Trigonal BaSrAl3GaO8 from first principles

BaSrAl3GaO8 was modelled from BaSrAl4O8 (P-31m) by replacing 25% of the Al by Ga in an ordered pattern.

Method
Structure relaxed by r2SCAN in our DFT code. Also run on that structure: G0W0@r2SCAN (VASP). Relaxed separately: PBEsol (our DFT code).

Computing times, on virtual CPUs of a shared AMD EPYC server
Method | k-points | One run
r2SCAN (our DFT code) | 5×5×3 | 47 s on 1 CPU
PBEsol (our DFT code) | 5×5×3 | 34 s on 1 CPU
r2SCAN+D4 (our DFT code) | 5×5×3 | 26 s on 1 CPU
rMS-RPBEl (VASP) | 5×5×3 | not given
HSE06 (VASP) | 3×3×2 | not given
DSH (our DFT code) | 3×3×2 | 78 s on 1 CPU
G0W0@r2SCAN (VASP) | 3×3×2 | not given
evGW@r2SCAN (VASP) | 3×3×2 | not given
One run is the wall time to compute the 14-atom cell from scratch, at fixed geometry with those k-points, plus any analysis of its bands, orbitals and charges, which differs between methods. One run of DSH (our DFT code) leaves out the run for its permittivity.

The G0W0@r2SCAN gap is rough, as its basis and k-mesh aren't fully converged.

Properties
Band gap (eV): r2SCAN gives 4.70, G0W0@r2SCAN gives 6.50, PBEsol gives 3.93
Formation energy (eV/atom): r2SCAN gives −3.110, PBEsol gives −2.887
Volume per atom (Å³): r2SCAN gives 13.81, PBEsol gives 13.72
Mean static permittivity: r2SCAN gives 11.7, PBEsol gives 14.9
Bulk modulus (GPa): PBEsol gives 102
Harmonic-mean electron mass (m_e): r2SCAN gives 0.414, PBEsol gives 0.393

In r2SCAN the gap is direct; the valence edge is mainly O p; the conduction edge is mainly O s, Sr s and Ba s. evGW@r2SCAN tends to overestimate gaps. The self-consistent evGW@r2SCAN in the program VASP gives a band gap of 7.21 eV.

Stability
At 0 K, r2SCAN finds no imaginary vibration at the zone centre.

Structure
The crystal is trigonal, P3 (No. 143), with a = 5.297 Å, c = 7.957 Å. Its sites are O 1b (1/3, 2/3, 0.995), 1c (2/3, 1/3, 0.000), 3d (0.3565, 0.0113, 0.288), 3d (0.6346, 0.0007, 0.712); Ga 1b (1/3, 2/3, 0.224); Al 1c (2/3, 1/3, 0.779), 1b (1/3, 2/3, 0.776), 1c (2/3, 1/3, 0.220); Sr 1a (0, 0, 0.504); Ba 1a (0, 0, 0.001).